Relaxed structures from a DFT study of Si on O's site in SrTiO3 (Pm-3m)

They can include metastable forms and reference structures, such as a clean host or a free molecule. Learned potentials proposed many of the starting structures, and made any amorphous part.

A periodic cell (O35SiSr12Ti12, charge -2), relaxed in r2SCAN:
60
Lattice="3.9067 7.8133 3.9067 3.9067 3.9067 -7.8133 -3.9067 7.8133 -3.9067" pbc="T T T"
O -0.036 9.816 -9.583
O 2.076 9.757 -7.814
Sr 0.019 11.741 -7.799
Sr 3.919 11.67 -7.764
O 1.943 13.745 -7.782
O -0.003 9.93 -6.105
O 3.931 13.737 -6.07
Si 3.909 5.99 -6.045
Ti 1.697 5.858 -5.933
O -1.867 7.839 -5.874
Ti 1.883 9.707 -5.868
O 2.078 11.717 -5.876
Ti 2.002 13.673 -5.932
O 1.609 7.85 -5.849
O 3.915 9.545 -5.753
Ti -1.942 9.764 -5.805
O 5.752 11.707 -5.79
O 0.025 13.591 -5.778
Ti 5.837 13.673 -5.824
O 1.911 15.626 -5.78
O -0.185 5.752 -5.53
Sr 3.858 11.652 -3.955
Sr 0.069 11.776 -3.99
Sr 3.839 15.698 -3.952
Sr -0.012 3.895 -3.862
O 1.948 5.803 -3.865
Sr 0.02 7.755 -3.875
O -1.473 9.75 -3.947
O 5.994 9.674 -3.907
O 1.802 9.791 -3.911
O 2.132 13.635 -3.891
O 5.443 13.697 -3.939
Sr 3.932 7.85 -3.792
O -0.012 5.891 -2.062
O 3.905 9.795 -2.125
O 0 13.853 -2.123
O -1.927 3.904 -1.969
Ti -1.961 5.928 -1.975
Ti 1.968 5.862 -2.018
O 2.079 7.79 -1.986
Ti -1.695 9.807 -2.006
O 5.71 11.677 -2.02
O -1.559 11.763 -2.016
Ti 1.907 13.664 -1.986
O 1.892 3.909 -1.899
O -1.857 7.788 -1.934
Ti 1.992 9.764 -1.915
Ti 5.836 9.812 -1.935
O 1.822 11.706 -1.929
O 0.012 1.906 -1.632
O 0.183 9.591 -1.608
Sr -0.013 4.107 -0.19
Sr -0.063 15.486 -0.091
O 1.841 5.915 0.004
Sr 3.922 7.805 -0.027
O 2.255 9.729 0.039
O 5.652 9.8 0.021
Sr 0.029 11.72 0.024
O 1.705 13.684 0.031
Ti 1.956 5.802 1.927

A periodic cell (O35SiSr12Ti12), relaxed in r2SCAN:
60
Lattice="3.9067 7.8133 3.9067 3.9067 3.9067 -7.8133 -3.9067 7.8133 -3.9067" pbc="T T T"
O -0.029 9.927 -9.592
O 2.08 9.763 -7.821
O 1.883 13.706 -7.753
Sr 0.115 11.571 -7.619
Ti 1.51 5.86 -6.108
O 3.915 13.677 -6.104
O 1.669 7.814 -5.961
O -1.944 7.849 -5.859
Ti 1.958 9.677 -5.874
O -0.023 9.817 -5.873
O 2.01 11.702 -5.851
O 5.801 11.708 -5.858
Ti 1.996 13.673 -5.876
O 3.905 9.59 -5.76
Ti -1.975 9.762 -5.829
O 1.986 15.651 -5.815
Si 3.708 5.87 -5.552
O 0.046 13.651 -5.636
O -0.172 5.859 -5.29
O 2.606 5.853 -4.216
Sr 3.847 11.591 -4.03
O 5.453 13.679 -4.006
Sr 3.848 15.758 -4.022
Sr 0.01 7.887 -3.882
O 5.998 9.74 -3.92
O -1.917 9.796 -3.855
O 1.891 9.756 -3.91
Sr 0.055 11.71 -3.911
O 2.242 13.67 -3.861
Sr 4.024 7.959 -3.709
O 0.071 5.8 -2.235
O 0.012 13.78 -2.175
O 1.995 7.766 -2.057
O 5.592 11.719 -2.07
O 1.969 3.925 -2.006
Ti -1.915 5.913 -2.033
O -1.737 7.766 -1.956
O 3.916 9.749 -2.027
Ti 1.983 9.773 -1.954
O 1.925 11.72 -1.956
O -1.7 11.777 -1.99
Ti 1.93 13.677 -1.963
Ti 2 5.858 -1.896
Ti -1.82 9.767 -1.937
Ti 5.878 9.855 -1.928
O -0.03 1.957 -1.771
O 0.11 9.726 -1.743
Sr -0.02 3.973 -0.082
O 1.783 5.876 -0.055
Sr 0.011 7.791 0.004
Sr 3.949 7.835 -0.005
O 2.155 9.708 -0.014
O 5.748 9.798 0.028
Sr 3.89 11.644 0.03
Sr 0.007 11.716 0.004
O 1.612 13.686 0.028
Ti 1.916 9.756 1.884
O 1.925 11.717 1.926
Ti 1.995 5.805 1.962
Sr 3.864 7.764 3.842

A periodic cell (O35SiSr12Ti12, charge +2), relaxed in r2SCAN:
60
Lattice="3.9067 7.8133 3.9067 3.9067 3.9067 -7.8133 -3.9067 7.8133 -3.9067" pbc="T T T"
O 0.021 9.791 -9.644
O 2.064 9.741 -7.801
O 1.809 13.741 -7.774
Sr 0.133 11.441 -7.49
Ti 1.466 6.085 -6.192
O 3.9 13.732 -6.127
O 2.32 4.157 -5.909
O 5.839 7.779 -5.861
O 1.735 7.86 -5.9
O 5.784 11.708 -5.89
Ti 1.964 13.666 -5.856
O 3.895 9.668 -5.766
Ti -1.987 9.755 -5.809
O -0.022 9.783 -5.77
Ti 1.993 9.75 -5.84
O 2.03 11.72 -5.844
O 1.924 15.711 -5.827
O 0.069 13.63 -5.607
Si 3.444 5.403 -5.42
O -0.15 5.677 -5.422
O 5.501 13.74 -4.054
O 2.548 5.793 -4.02
Sr 3.87 11.668 -4.015
Sr 3.812 15.768 -4.037
O 1.919 2.029 -3.889
Sr -0.028 7.872 -3.877
O 1.943 9.76 -3.901
O 5.973 9.815 -3.911
Sr -0.023 11.696 -3.88
O 2.219 13.696 -3.889
Sr 0.029 3.836 -3.831
Sr 3.994 7.965 -3.793
O -2.017 9.73 -3.831
O 0.099 5.859 -2.207
O -0.039 13.709 -2.128
Ti -1.925 5.895 -2.023
O 2.086 7.803 -2.019
Ti 2.003 9.805 -1.974
Ti 5.925 9.798 -1.952
O 3.984 9.984 -2.037
O 1.812 11.71 -1.995
Ti 1.92 13.655 -1.977
O 1.982 15.619 -1.979
O -0.024 1.909 -1.854
O 1.963 3.899 -1.929
Ti 2.015 5.866 -1.948
O -1.806 7.764 -1.926
Ti -1.859 9.743 -1.899
O 0.039 9.689 -1.843
Sr 0.009 15.553 -0.172
Sr 0.002 3.944 -0.066
O 2.116 9.738 -0.056
O 1.81 5.862 -0.038
Sr 0.028 7.783 -0.028
Sr 3.933 7.828 -0.009
Sr -0.007 11.747 -0.027
O 1.701 13.699 0.003
Ti 1.906 9.795 1.828
Ti 1.95 5.864 1.919
O 2.007 11.718 1.891

A periodic cell (O35SiSr12Ti12, charge +4), relaxed in r2SCAN:
60
Lattice="3.9067 7.8133 3.9067 3.9067 3.9067 -7.8133 -3.9067 7.8133 -3.9067" pbc="T T T"
O 0.029 9.824 -9.703
O 1.276 13.755 -8.007
O 2.094 9.673 -7.829
Sr 0.038 11.542 -7.772
Sr 3.893 15.677 -7.759
O 3.834 13.586 -6.09
Ti 1.745 5.73 -6.028
O 0.079 9.502 -5.928
Ti -1.945 9.723 -5.899
Ti 2.003 9.758 -5.896
O 1.823 11.697 -5.94
O 2.011 15.632 -5.884
O 5.798 15.603 -5.906
O 2.575 7.632 -5.793
O 5.183 7.628 -5.782
Ti 5.777 9.772 -5.849
O 3.896 9.984 -5.759
Ti 1.91 13.676 -5.832
O -0.013 5.999 -5.689
Si 3.888 6.471 -5.252
O 2.578 5.96 -4.091
Sr 0.039 11.715 -3.978
Sr 3.824 11.729 -3.965
O 5.672 13.664 -3.95
Sr 3.858 15.619 -3.985
Sr 0.089 7.786 -3.922
O -1.82 9.762 -3.917
O 1.898 9.774 -3.881
O 5.916 9.753 -3.901
O 2.08 13.642 -3.945
O 1.964 17.545 -3.901
Sr 3.908 8.227 -3.471
O 0.059 5.763 -2.196
Ti -1.764 9.627 -2.08
O -0.073 13.465 -2.051
O 2.091 3.884 -2.036
Ti -1.88 5.795 -2.004
O 1.876 7.822 -1.95
O 2.032 11.745 -1.953
O 5.833 11.727 -1.967
O 1.8 15.59 -1.975
O 0.003 1.997 -1.901
Ti 2.044 5.863 -1.934
O -1.811 7.799 -1.935
O 3.914 9.842 -1.854
Ti 5.955 9.782 -1.916
Ti 1.96 9.854 -1.918
Ti 1.85 13.671 -1.936
O -0.015 9.974 -1.767
O 3.903 5.967 -1.712
Sr 0.023 3.918 -0.207
O 1.812 5.768 -0.013
Sr 0.057 7.741 -0.015
O 2.013 9.75 0.006
Sr 3.911 11.648 -0.003
O 1.81 13.682 -0.018
Sr 3.897 7.828 0.056
O 2.039 7.775 1.932
Ti 1.921 9.739 1.872
Sr 3.885 7.78 3.862

A periodic cell (O35SiSr12Ti12, charge -1, atomic moments summing to 0.5 μB), relaxed in r2SCAN:
60
Lattice="3.9067 7.8133 3.9067 3.9067 3.9067 -7.8133 -3.9067 7.8133 -3.9067" pbc="T T T"
O 1.943 7.813 -9.746
O -0.034 9.877 -9.588
O 2.073 9.779 -7.808
Sr 0.026 11.701 -7.766
Sr 3.931 11.662 -7.778
O 1.867 13.72 -7.791
Sr 3.929 15.636 -7.785
O 3.93 13.708 -6.083
Ti 1.637 5.846 -5.962
Si 3.903 5.952 -6.008
O -0.011 9.904 -6.044
O 1.62 7.848 -5.881
Ti 1.894 9.697 -5.89
O 2.046 11.721 -5.856
Ti 1.989 13.668 -5.934
Ti 5.841 13.666 -5.877
O -1.892 7.843 -5.846
Ti -1.959 9.764 -5.846
O 5.779 11.711 -5.808
O 1.953 15.632 -5.804
O 3.907 9.561 -5.749
O 0.032 13.634 -5.732
O -0.183 5.802 -5.453
Sr 3.859 11.627 -3.988
Sr 0.06 11.771 -3.995
Sr 3.845 15.708 -3.979
Sr -0.013 3.881 -3.868
O 2.058 5.852 -3.895
Sr 0.021 7.773 -3.895
O 5.983 9.709 -3.902
O -1.561 9.768 -3.899
O 1.806 9.769 -3.892
O 2.167 13.657 -3.882
O 5.463 13.671 -3.914
Sr 3.928 7.865 -3.791
O 0.004 5.832 -2.109
O 3.903 9.742 -2.094
O 0.009 13.828 -2.138
Ti -1.953 5.921 -2
Ti 1.974 5.865 -2.033
O 2.019 7.791 -1.954
Ti -1.657 9.782 -2.014
Ti 5.846 9.813 -1.958
O 5.635 11.68 -1.987
O -1.577 11.764 -1.988
Ti 1.907 13.669 -2
O 1.925 3.913 -1.92
O -1.764 7.782 -1.936
Ti 1.997 9.772 -1.946
O 1.876 11.712 -1.942
O 0.009 1.935 -1.642
O 0.185 9.668 -1.546
Sr -0.016 4.099 -0.191
Sr -0.06 15.483 -0.127
O 1.825 5.888 0.001
Sr 3.919 7.804 -0.043
O 5.674 9.781 0.034
O 1.682 13.673 0.038
O 2.261 9.747 0.057
Ti 1.958 5.792 1.905

A periodic cell (O35SiSr12Ti12, charge +1, atomic moments summing to 0.6 μB), relaxed in r2SCAN:
60
Lattice="3.9067 7.8133 3.9067 3.9067 3.9067 -7.8133 -3.9067 7.8133 -3.9067" pbc="T T T"
O -0.022 9.898 -9.588
O 2.075 9.767 -7.813
Sr 3.911 11.688 -7.804
O 1.873 13.715 -7.752
Sr 3.908 15.632 -7.803
Sr 0.112 11.54 -7.587
Ti 1.481 5.869 -6.13
O 3.912 13.677 -6.104
O 1.734 7.791 -5.953
O -1.971 7.84 -5.854
Ti 1.96 9.681 -5.869
O -0.022 9.783 -5.866
O 5.812 11.703 -5.861
Ti 1.986 13.675 -5.876
O 3.905 9.623 -5.754
Ti -1.988 9.756 -5.822
O 1.995 11.704 -5.842
O 1.974 15.659 -5.808
O 0.038 13.653 -5.628
Si 3.674 5.847 -5.522
O -0.179 5.852 -5.296
O 2.615 5.849 -4.197
Sr 3.838 11.601 -4.033
O 5.446 13.684 -4.015
Sr 3.834 15.756 -4.018
Sr 0.011 7.877 -3.88
O 5.996 9.742 -3.917
O 1.891 9.752 -3.904
Sr 0.047 11.711 -3.913
O 2.23 13.673 -3.855
O -1.907 9.795 -3.845
Sr 4.034 7.983 -3.694
O 0.055 5.833 -2.217
O -0.01 13.737 -2.161
O 5.681 11.751 -2.065
O 1.965 3.928 -2.001
Ti -1.929 5.902 -2.031
O 2.007 7.775 -2.048
Ti 2.002 9.779 -1.955
O 3.925 9.793 -2.031
O -1.793 11.74 -1.975
O 1.911 11.717 -1.953
Ti 1.914 13.669 -1.968
Ti 2.003 5.863 -1.878
O -1.806 7.8 -1.946
Ti -1.78 9.764 -1.937
Ti 5.892 9.859 -1.917
O -0.029 1.961 -1.765
O 0.103 9.723 -1.735
Sr -0.031 3.973 -0.092
O 1.778 5.868 -0.046
Sr 3.946 7.829 0.005
O 2.158 9.714 -0.014
O 5.752 9.806 0.031
Sr 3.895 11.653 0.045
O 1.617 13.694 0.035
Ti 1.905 9.759 1.869
O 1.932 11.725 1.925
Ti 1.973 5.815 1.972
Sr 3.858 7.763 3.826

A periodic cell (O35SiSr12Ti12, charge +3, atomic moments summing to 0.8 μB), relaxed in r2SCAN:
60
Lattice="3.9067 7.8133 3.9067 3.9067 3.9067 -7.8133 -3.9067 7.8133 -3.9067" pbc="T T T"
O 0.012 9.724 -9.65
O 1.954 11.702 -9.741
O 1.954 15.597 -9.746
O 2.055 9.743 -7.797
O 1.751 13.695 -7.794
Sr 0.105 11.368 -7.494
Ti 1.488 6.032 -6.155
O 3.88 13.737 -6.107
O 2.474 4.196 -5.861
O 1.787 7.813 -5.909
Ti 5.843 9.792 -5.874
O 5.775 11.708 -5.899
Ti 1.934 13.636 -5.878
Ti -2.006 9.746 -5.812
Ti 1.985 9.73 -5.846
O 3.896 9.671 -5.772
O -0.016 9.751 -5.779
O 2.009 11.71 -5.846
O 1.893 15.698 -5.841
O 0.046 13.621 -5.617
O -0.134 5.673 -5.48
Si 3.517 5.439 -5.336
O 2.565 5.851 -4.036
Sr 3.838 11.667 -4.03
O 5.512 13.681 -4.014
Sr 3.806 15.714 -4.031
O 1.91 2.021 -3.893
Sr -0.034 7.865 -3.885
O 1.942 9.751 -3.9
O 5.962 9.839 -3.898
Sr -0.011 11.699 -3.896
O 2.173 13.683 -3.893
Sr -0.002 3.846 -3.813
Sr 3.995 7.999 -3.786
O -1.994 9.756 -3.842
O 0.074 5.9 -2.179
O -0.043 13.716 -2.11
O -1.9 3.897 -1.983
O 1.947 3.908 -1.959
Ti -1.941 5.894 -2.019
O 2.093 7.812 -2.002
Ti 2.025 9.807 -1.974
O 3.981 10.01 -2.027
O 1.805 11.71 -1.988
Ti 1.88 13.652 -1.997
O 1.978 15.615 -1.973
Ti 2.008 5.877 -1.904
O 0.035 9.674 -1.85
Ti 5.922 9.749 -1.94
Ti -1.809 9.783 -1.932
O -0.027 1.904 -1.849
Sr 0.018 15.552 -0.163
Sr 0.004 3.958 -0.073
O 1.81 5.856 -0.028
Sr 0.003 7.782 -0.029
Sr 3.921 7.829 0.002
O 2.096 9.751 -0.045
Sr 0.004 11.756 -0.018
O 1.739 13.685 0.006
Ti 1.893 9.795 1.831

A periodic cell (O35SiSr12Ti12, charge +6), relaxed in r2SCAN:
60
Lattice="3.9067 7.8133 3.9067 3.9067 3.9067 -7.8133 -3.9067 7.8133 -3.9067" pbc="T T T"
O 1.922 7.796 -9.702
O 0.04 9.857 -9.679
Sr 0.073 7.859 -7.797
O -1.9 9.689 -7.77
O 2.095 9.785 -7.828
Sr 0.028 11.623 -7.754
Sr 3.935 15.672 -7.713
O 3.903 5.641 -6.447
Ti 1.677 5.606 -6.079
O 2.428 7.721 -6.058
O 3.839 13.61 -6.135
O 0.109 9.583 -5.921
Ti -1.882 9.707 -5.898
Ti 2.018 9.822 -5.866
O 1.917 11.725 -5.9
O 3.96 9.84 -5.809
Ti 5.83 9.866 -5.769
O 0.104 13.746 -5.774
O 2.078 15.609 -5.828
O 1.868 3.867 -5.732
O 0.009 5.956 -5.575
Ti 2.051 13.685 -5.59
Si 3.63 6.824 -5.424
O 5.17 7.333 -5.198
O 2.733 6.115 -4.248
O 5.474 13.518 -3.972
Sr 0.17 7.799 -3.878
O 1.956 9.719 -3.872
O 5.894 9.779 -3.855
O -1.674 9.953 -3.948
Sr 3.827 11.569 -3.896
Sr 0.138 11.726 -3.924
O 2.171 13.663 -3.817
Sr 3.952 8.113 -3.22
Ti -1.797 9.653 -2.205
O 2.061 3.941 -2.123
O 0.081 5.819 -2.116
O -0.028 13.492 -1.974
O 0.006 1.972 -1.863
Ti -1.849 5.86 -1.916
O 1.907 7.801 -1.862
O -1.839 7.873 -1.864
Ti 5.997 9.757 -1.864
O 2.018 11.736 -1.938
O 1.869 15.613 -1.88
Ti 2.077 5.841 -1.797
Ti 1.962 9.844 -1.843
O 3.9 9.845 -1.759
Ti 1.895 13.651 -1.807
O -0.065 9.963 -1.744
Sr 0.075 3.954 -0.312
Sr -0.014 15.492 -0.086
O 1.952 5.652 0.028
Sr 0.095 7.767 0.014
Sr 3.93 7.856 0.138
O 1.992 9.783 0.05
Sr 3.905 11.653 0.055
O 1.851 13.659 0.057
O 2.038 7.756 1.907
Ti 1.947 9.792 1.925

A periodic cell (O35SiSr12Ti12, charge +5, atomic moments summing to 0.5 μB), relaxed in r2SCAN:
60
Lattice="3.9067 7.8133 3.9067 3.9067 3.9067 -7.8133 -3.9067 7.8133 -3.9067" pbc="T T T"
O 0.026 9.823 -9.711
O 1.23 13.713 -8.117
O 2.083 9.69 -7.832
Sr 0.028 11.534 -7.739
Sr 3.91 15.675 -7.742
O 3.838 13.584 -6.084
Ti 1.684 5.727 -6.027
O 2.599 7.559 -5.87
O 0.074 9.509 -5.906
Ti -1.947 9.725 -5.887
Ti 1.996 9.808 -5.887
O 1.83 11.691 -5.923
O 2.022 15.618 -5.888
O 5.793 15.602 -5.901
O 5.14 7.561 -5.848
Ti 5.78 9.822 -5.818
O 3.899 9.95 -5.767
Ti 1.931 13.695 -5.759
O -0.035 5.987 -5.687
Si 3.875 6.547 -5.23
O 2.616 5.928 -4.198
Sr 0.039 11.716 -3.962
Sr 3.829 11.72 -3.959
O 5.69 13.649 -3.952
Sr 3.877 15.643 -3.964
Sr 0.084 7.794 -3.914
O 1.914 9.749 -3.887
O 5.914 9.722 -3.913
O -1.847 9.759 -3.918
O 2.081 13.648 -3.935
O 1.972 17.54 -3.907
Sr 3.919 8.225 -3.416
O 0.048 5.782 -2.187
Ti -1.716 9.637 -2.077
O 2.082 3.883 -2.038
Ti -1.883 5.819 -1.983
O -1.825 7.803 -1.96
O 1.877 7.81 -1.962
O 2.034 11.741 -1.965
O 5.862 11.725 -1.985
O -0.076 13.46 -2.049
O 1.799 15.588 -1.975
O -0.002 1.989 -1.911
Ti 2.027 5.866 -1.867
Ti 5.968 9.789 -1.895
Ti 1.986 9.863 -1.909
Ti 1.822 13.67 -1.903
O 3.911 5.96 -1.766
O 3.924 9.859 -1.839
O 0.001 9.971 -1.78
Sr 0.015 3.945 -0.244
O 1.825 5.771 -0.02
Sr 0.057 7.766 0.003
O 2.007 9.745 0.004
Sr 3.913 11.651 0.028
O 1.806 13.676 -0.015
Sr 3.898 7.844 0.068
O 2.035 7.766 1.933
Ti 1.922 9.772 1.882
Sr 3.883 7.77 3.842

A periodic cell (O35SiSr12Ti12, charge +6), relaxed in r2SCAN:
60
Lattice="3.9067 7.8133 3.9067 3.9067 3.9067 -7.8133 -3.9067 7.8133 -3.9067" pbc="T T T"
O -0.064 9.853 -9.721
Ti 2.058 13.675 -9.625
O 1.855 9.824 -7.774
Sr -0.027 11.711 -7.829
O 1.928 13.627 -7.788
Sr 3.887 15.616 -7.829
Si 3.884 6.003 -7.566
O 2.395 6.721 -7.3
O 3.882 5.323 -6.094
Ti 5.726 13.706 -5.965
O 0.02 6.086 -5.939
Ti -1.925 9.718 -5.911
Ti 5.797 9.747 -5.861
O 3.785 9.783 -5.876
Ti 1.892 10.009 -5.869
O 2.007 15.636 -5.868
O 5.836 15.634 -5.851
O 5.648 7.816 -5.756
O -0.067 9.659 -5.792
O 1.825 11.773 -5.765
Ti 1.879 13.768 -5.794
Ti 1.797 5.684 -5.746
O -2.1 7.859 -5.732
O 5.802 11.724 -5.728
O 3.898 13.65 -5.701
O 2.059 6.133 -4.02
O 1.924 9.612 -3.962
Sr 3.882 15.691 -3.973
Sr -0.073 7.8 -3.869
Sr 3.949 7.872 -3.859
O 5.78 9.749 -3.86
Sr 3.832 11.652 -3.943
Sr -0.123 11.779 -3.896
O 1.87 13.762 -3.893
O -2.302 10.129 -3.815
O 1.923 3.98 -2.053
O -0.001 5.916 -2.111
Ti 1.97 9.723 -2.064
Ti -2.013 5.916 -2.022
Ti 1.967 5.906 -2.008
O 3.886 5.971 -1.969
O -1.82 7.83 -2.01
O 3.855 9.656 -1.952
Ti 5.779 9.725 -1.954
O -0.035 9.91 -1.987
O 2.062 11.737 -2.021
O -0.061 13.529 -1.967
Ti 1.919 13.619 -2.013
O 1.835 7.868 -1.896
O 5.591 11.71 -1.928
O -0.188 1.825 -1.362
Sr -0.003 4.614 -0.186
Sr -0.043 15.087 -0.109
O 1.958 5.95 -0.003
Sr 3.825 7.787 0.029
Sr 0.019 7.899 -0.02
Sr 3.785 11.698 0.028
O 1.906 13.599 -0.02
O 5.687 9.738 0.075
O 1.956 9.78 0.056

A periodic cell (O35SiSr12Ti12, charge +4), relaxed in r2SCAN:
60
Lattice="3.9067 7.8133 3.9067 3.9067 3.9067 -7.8133 -3.9067 7.8133 -3.9067" pbc="T T T"
O -0.007 9.891 -9.708
O 2.02 9.848 -7.845
Sr 0.037 11.675 -7.764
O 1.842 13.584 -7.83
Sr 3.908 15.632 -7.757
O 2.376 7.706 -6.131
Ti 1.624 5.638 -6.048
O 0.026 9.547 -5.865
Ti 2.003 9.793 -5.921
O 3.884 9.998 -5.864
O 3.858 13.534 -5.938
Ti 1.983 13.653 -5.893
O 2.08 15.631 -5.857
Ti -1.911 9.73 -5.84
Ti 5.791 9.843 -5.782
O 1.797 11.693 -5.798
O 5.752 15.61 -5.79
O 1.832 3.887 -5.713
O -0.068 6.031 -5.633
Si 3.644 6.701 -5.611
O 5.032 7.62 -5.647
O 2.697 6.147 -4.296
Sr 0.044 11.719 -3.964
Sr 3.757 11.67 -3.983
Sr 0.069 7.841 -3.881
O 1.983 9.675 -3.891
O 5.84 9.805 -3.883
O -1.922 9.933 -3.889
Sr 7.8 11.716 -3.914
O 5.599 13.462 -3.943
O 2.013 13.707 -3.855
Sr 3.899 15.621 -3.936
O 1.976 17.482 -3.859
Sr 3.984 8.064 -3.378
O 0.027 5.805 -2.17
O 2.042 3.938 -2.124
O -1.881 7.845 -2.074
Ti -1.919 5.85 -2.025
Ti -1.803 9.674 -1.991
O 2.063 11.724 -1.991
O -0.105 13.407 -1.991
Ti 1.827 13.659 -1.964
O -0.049 2.029 -1.912
O 1.848 7.809 -1.906
Ti 1.985 9.827 -1.935
O -0.022 9.997 -1.918
Ti 2.041 5.881 -1.838
O 3.913 5.983 -1.819
O 3.894 9.76 -1.779
Ti 5.952 9.75 -1.844
O 1.749 15.616 -1.85
Sr 0.041 4.018 -0.342
O 1.867 5.719 -0.013
Sr 0.027 7.819 -0.01
O 1.9 9.802 0.022
Sr 3.853 11.639 0.024
O 1.791 13.588 0.015
Sr 3.937 7.826 0.08
O 2.078 7.753 1.876
Ti 1.948 9.771 1.901

A periodic cell (O35SiSr12Ti12, charge +4), relaxed in r2SCAN:
60
Lattice="3.9067 7.8133 3.9067 3.9067 3.9067 -7.8133 -3.9067 7.8133 -3.9067" pbc="T T T"
Ti 1.926 9.858 -9.749
O 1.853 11.748 -9.583
O 1.814 9.685 -7.754
O -1.801 9.921 -7.814
Sr 3.932 11.723 -7.785
O 2.113 13.815 -7.761
Sr 0.016 11.707 -7.696
O 2.506 6.034 -7.63
Si 3.785 5.545 -6.607
O 2.792 4.258 -6.052
Ti -2.016 9.765 -5.964
O 3.932 17.448 -5.953
O -1.873 7.791 -5.912
O 3.874 9.683 -5.916
Ti 5.768 9.744 -5.909
O 2.012 11.733 -5.919
O 0.005 13.629 -5.934
Ti 1.865 9.796 -5.834
O 5.804 11.685 -5.777
Ti 1.989 13.635 -5.789
O 1.887 15.663 -5.755
Ti 1.675 6.009 -5.676
O 1.734 7.821 -5.673
O 3.951 13.719 -5.656
O -0.06 9.843 -5.617
Sr 3.914 11.657 -3.99
O 1.824 5.709 -3.888
O -1.891 5.901 -3.925
Sr 3.924 7.841 -3.89
O 5.812 9.709 -3.899
O 2.1 9.862 -3.889
Sr -0.012 11.767 -3.911
O 1.877 13.61 -3.919
Sr 3.893 15.657 -3.929
Sr -0.132 7.862 -3.834
O -2.66 9.511 -3.675
O 0.023 9.706 -2.144
O 3.896 13.427 -2.146
O -1.866 3.872 -1.968
O 2.083 7.836 -2.025
Ti 5.917 9.665 -1.984
Ti 2.042 9.785 -2.003
O -1.952 11.686 -2.049
O -0.008 13.576 -2.033
Ti 1.914 13.601 -2.001
Ti 1.969 5.891 -1.931
O -0.014 5.993 -1.899
O 3.991 9.971 -1.862
O 1.889 11.7 -1.864
O 1.869 3.883 -1.794
Ti -1.757 9.854 -1.769
Sr -0.01 15.202 -0.378
Sr -0.02 4.194 -0.136
O 1.966 5.953 -0.009
Sr 3.887 7.78 -0.049
O 1.826 9.709 0.013
Sr 0.102 11.713 0.054
Sr 3.83 11.719 0.072
O 3.909 9.651 1.725
Ti 1.995 9.785 1.882

A periodic cell (O77SiSr26Ti26), relaxed in r2SCAN:
130
Lattice="11.72 3.9067 0 0 11.72 -3.9067 3.9067 0 11.72" pbc="T T T"
O 1.884 7.798 -1.962
O 3.935 9.627 -2.024
Ti 5.84 9.793 -1.964
Ti 9.784 9.81 -1.965
O 5.799 11.692 -1.979
O 7.817 13.539 -2.019
Ti 9.763 13.71 -1.96
Ti 1.976 9.816 -1.945
O 7.823 9.832 -1.864
O 2.198 11.66 -1.926
O 9.868 11.736 -1.945
O 11.717 13.839 -1.88
Sr 7.735 3.769 -0.097
O 9.265 5.861 -0.102
Sr 11.728 7.907 -0.07
Sr 7.753 7.966 -0.088
O 5.789 1.951 0.002
Sr 3.917 3.926 -0.018
O 1.826 5.885 0.004
O 6.1 5.858 0.006
Sr 3.901 7.841 -0.007
O 2.02 9.727 0.024
O 5.783 9.777 0
O 9.88 9.802 -0.008
Sr 3.936 11.711 0.034
Sr 7.84 11.729 -0.008
Sr 11.739 11.719 0.007
O 9.714 13.688 0.004
O 1.987 1.936 0.068
Ti 9.324 5.844 1.699
O 9.476 3.896 1.835
O 3.932 5.975 1.777
O 9.479 7.833 1.845
O 5.875 3.912 1.947
O 2.196 3.964 1.95
Ti 1.987 5.81 1.943
Ti 9.773 9.711 1.95
O 7.801 9.907 1.873
Ti 5.88 1.949 1.958
Ti 2.099 1.954 1.958
Ti 5.824 5.864 1.983
O 1.906 7.812 2.003
O 5.924 7.842 1.95
Ti 1.991 9.71 1.991
O 3.91 9.731 2.042
Ti 5.887 9.762 1.958
O 1.984 11.716 1.978
O 5.798 11.736 1.986
O 9.829 11.721 1.953
Ti 9.762 13.62 1.971
O 11.726 13.672 1.956
O 11.717 9.625 2.06
O 7.829 13.632 2.077
O 4.01 1.957 2.156
Si 11.525 5.877 2.29
O 7.652 5.866 2.501
O 10.404 5.864 3.603
O 6.011 1.934 3.936
Sr 7.816 3.824 3.946
Sr 3.923 3.887 3.944
O 2.093 5.855 3.937
Sr 3.902 7.821 3.917
Sr 7.811 7.898 3.938
O 5.943 9.774 3.918
O 9.696 9.766 3.9
Sr 3.912 11.701 3.903
Sr 7.801 11.71 3.911
Sr 11.732 11.717 3.91
O 9.815 13.687 3.918
O 13.625 13.675 3.928
O 1.967 1.973 3.983
O 5.532 5.863 3.955
Sr 11.796 3.705 4.097
Sr 11.819 8.016 4.104
O 7.863 5.88 5.546
O 3.941 2.004 5.803
O 9.772 3.925 5.803
Ti 5.908 5.856 5.822
Ti 13.684 5.852 5.844
O 9.808 7.804 5.798
O 3.92 9.764 5.794
O 11.722 9.84 5.81
Ti 5.851 1.936 5.863
O 5.919 3.911 5.877
Ti 9.801 5.847 5.942
O 5.88 7.809 5.876
O 13.66 7.837 5.925
Ti 5.862 9.765 5.869
O 7.819 9.769 5.945
Ti 9.777 9.778 5.867
Ti 13.747 9.796 5.898
O 5.846 11.718 5.883
O 9.734 11.72 5.852
O 13.713 11.723 5.856
O 11.714 13.642 5.921
Ti 9.731 13.661 5.852
Ti 13.677 13.668 5.865
O 11.73 5.848 6.059
O 3.922 5.855 6.085
Sr 3.929 3.907 7.811
Sr 7.803 3.876 7.834
Sr 11.732 3.853 7.81
O 6.076 5.847 7.814
O 13.868 5.848 7.83
O 9.534 5.858 7.76
Sr 3.932 7.831 7.83
Sr 7.811 7.832 7.82
Sr 11.742 7.854 7.82
O 9.843 9.745 7.805
O 5.794 9.765 7.821
O 13.556 9.805 7.834
Sr 3.904 11.642 7.757
Sr 7.82 11.708 7.797
Sr 11.726 11.704 7.804
O 13.751 13.633 7.806
O 5.76 1.957 7.864
O 11.688 5.814 9.45
O 3.922 5.801 9.629
O 7.792 1.936 9.742
Ti 13.648 5.872 9.688
Ti 5.824 1.963 9.777
O 5.881 3.892 9.803
O 9.745 3.898 9.76
O 13.675 3.895 9.788
Ti 5.886 5.896 9.75
Ti 9.803 5.876 9.81
O 9.844 7.791 9.753
O 13.635 7.814 9.766
O 7.838 5.89 9.939
O 3.869 1.961 9.969
